Orthorhombic MgCd2ZnTe2S2 from first principles

MgCd2ZnTe2S2 was modelled from MgCd2ZnSe4 (P-42m; itself made from Cd3ZnSe4 by substitution) by replacing Se by Te, then replacing 50% of the Te by S in an ordered pattern.

We optimised the atoms and lattice with plane-wave HSE06 in VASP, keeping the symmetry. For comparison we relaxed it with r2SCAN (VASP) and the machine-learned potential PET-OMAD-S.

Computing times, on virtual CPUs of a shared Intel Xeon server
Method | k-points | One run
HSE06 (VASP) | 3×3×3 | not given
r2SCAN (VASP) | 4×4×4 | not given
TASK (GPAW) | 4×4×4 | 3.5 min on 2 CPUs
SCAN+rVV10 (VASP) | 4×4×4 | not given
HSE03 (VASP) | 2×2×2 | not given
PET-OMAD-S | n/a | under 1 s on 1 CPU
One run is the wall time to compute the 8-atom cell from scratch, at fixed geometry with those k-points, plus any analysis of its bands, orbitals and charges, which differs between methods. Semilocal runs correct the energies, forces and stresses of HSE06 (VASP) for a coarse k-mesh, and a single run's time leaves them out.

Spin-orbit coupling is left out of the properties listed below, though the crystal holds Te. The formation energy's elemental references include the S8 molecule. The HSE06 k-mesh is coarse, which can put its gap about 0.05 eV off.

The crystal is orthorhombic, Cmm2 (No. 35), with a = 8.546 Å, b = 8.660 Å, c = 6.041 Å. Its sites are Mg 2b (0, 1/2, 0.961); Zn 2a (0, 0, 0.976); Te 4e (0, 0.246, 0.234); S 4d (0.242, 0, 0.767); Cd 4c (1/4, 1/4, 0.531).

Property | HSE06 | r2SCAN | PET-OMAD-S
Band gap (eV) | 1.66 | 1.26 | n/a
Formation energy (eV/atom) | −0.791 | −0.813 | −0.637
Volume per atom (Å³) | 27.94 | 27.78 | 27.18
Bulk modulus (GPa) | n/a | n/a | 49
Harmonic-mean electron mass (m_e) | n/a | 0.163 | n/a

In HSE06 the gap is direct; the valence edge is mainly Te p. LDA in the program GPAW disagrees on the band gap, giving 0.61 eV. TASK in the program GPAW disagrees on the band gap, giving 2.19 eV.

At 0 K, PET-OMAD-S finds no imaginary vibration in a supercell of 64 atoms. Its HSE06 energy of mixing from MgCd2ZnTe4 and MgCd2ZnS4 in the P-42m structure is +48 meV/atom.